Crystal record: ScPd4Au5 (P-1)

The starting structure is a calculated one from the Alexandria database (agm006079138).

Method
r2SCAN: meta-GGA DFT (our DFT code), gave the structure
PBEsol: plane-wave DFT (our DFT code), relaxed for itself
MACE-MPA-0: machine-learned potential, relaxed for itself

Computing times, on virtual CPUs of a shared AMD EPYC server
Method | k-points | One run
r2SCAN (our DFT code) | 7×6×5 | 2.7 min on 1 CPU
r2SCAN (VASP) | 7×6×5 | not given
PBEsol (our DFT code) | 7×6×5 | 1.7 min on 1 CPU
r2SCAN+SOC (our DFT code) | 7×6×5 | 76 s on 6 CPUs
HSE06 (our DFT code) | 7×6×5 | 2 min on 8 CPUs
MACE-MPA-0 | n/a | under 1 s on 1 CPU
One run is the wall time to compute the 10-atom cell from scratch, at fixed geometry with those k-points, plus any analysis of its bands, orbitals and charges, which differs between methods.

The density of states is a broadened average over interpolated bands, and can be 20% or more from the value at the Fermi level itself.

Structure
The crystal is triclinic (P-1). Its primitive cell in fractional coordinates:
a, b, c = 4.874, 5.717, 6.453 Å; α, β, γ = 76.32°, 74.86°, 75.77°
Sc 0 0 0
Pd 0.1962 0.2948 0.6071
Pd 0.8038 0.7052 0.3929
Pd 0.3961 0.1011 0.2003
Pd 0.6039 0.8989 0.7997
Au 0 0.5 0
Au 0.2039 0.8011 0.5966
Au 0.7961 0.1989 0.4034
Au 0.3993 0.6059 0.1993
Au 0.6007 0.3941 0.8007

Properties
Formation energy (eV/atom): r2SCAN gives −0.418, PBEsol gives −0.397, MACE-MPA-0 gives −0.383
Volume per atom (Å³): r2SCAN gives 16.54, PBEsol gives 16.08, MACE-MPA-0 gives 17.03
Bulk modulus (GPa): PBEsol gives 176, MACE-MPA-0 gives 142
Density of states at E_F (states/eV per atom): r2SCAN gives 0.29, PBEsol gives 0.32
Shear modulus (GPa): PBEsol gives 52, MACE-MPA-0 gives 43
Debye temperature from elasticity (K): PBEsol gives 247, MACE-MPA-0 gives 227
Highest phonon at Γ (cm⁻¹): PBEsol gives 224, MACE-MPA-0 gives 198

It has no band gap in r2SCAN. It has none in HSE06 either.

Stability
At 0 K, PBEsol finds no imaginary vibration at the zone centre.